Co6BSnPb (P42/mmc)

This crystal was modelled from Co6BSn2 (Fm-3m) by replacing 50% of the Sn by Pb in an ordered pattern, then rearranging the Pb and Sn atoms into a pattern of space group P42/mmc.

Structure relaxed by PBEsol in the program GPAW. Also run on that structure: r2SCAN (VASP). Relaxed separately: the machine-learned potential SevenNet-l3i5.

Computing times, on virtual CPUs of a shared Intel Xeon server
Method | k-points | One run
PBEsol (GPAW) | 6×6×4 | 6.3 min on 8 CPUs
r2SCAN (VASP) | 6×6×4 | not given
SevenNet-l3i5 | n/a | 1.2 s on 1 CPU
PBEsol+DMFT (w2dynamics) | 6×6×6 | not given
One run is the wall time to compute the 18-atom cell from scratch, at fixed geometry with those k-points, plus any analysis of its bands, orbitals and charges, which differs between methods. DMFT's k-points and times are for primitive cells, which can have fewer atoms, and one run covers its bands and all the iterations of its loop.

The density of states is a broadened average over interpolated bands, and can be 20% or more from the value at the Fermi level itself. The spins were started parallel, and another order may lie lower.

Formation energy (eV/atom): PBEsol gives 0.029, SevenNet-l3i5 gives −0.044
Spin moment per atom (μB): PBEsol gives 0.28, r2SCAN gives 0.81
Volume per atom (Å³): PBEsol gives 11.82, SevenNet-l3i5 gives 12.39
Bulk modulus (GPa): SevenNet-l3i5 gives 158
Density of states within 0.4 eV of E_F (states/eV per atom): PBEsol gives 1.29, r2SCAN gives 0.89

It has no band gap in PBEsol, and the states at the Fermi level are mainly Co d. Dynamical mean-field theory (PBEsol+DMFT in w2dynamics; U = 7.3 eV and J = 0.88 eV on Co d) describes the paramagnet at 600 K. Such results depend on U and J. The paramagnet is a Fermi liquid. It has a mass enhancement of 1.7 and no large unscreened d moment.

At 0 K, SevenNet-l3i5 finds no imaginary vibration in a supercell of 72 atoms. In PBEsol it is unstable against its elements.

Tetragonal, P42/mmc (No. 131), with a = 5.322 Å, c = 7.512 Å
B 2c (0, 1/2, 0)
Co 4i (1/2, 0, 0.240), 8q (0.255, 0.236, 0)
Pb 2f (1/2, 1/2, 1/4)
Sn 2e (0, 0, 1/4)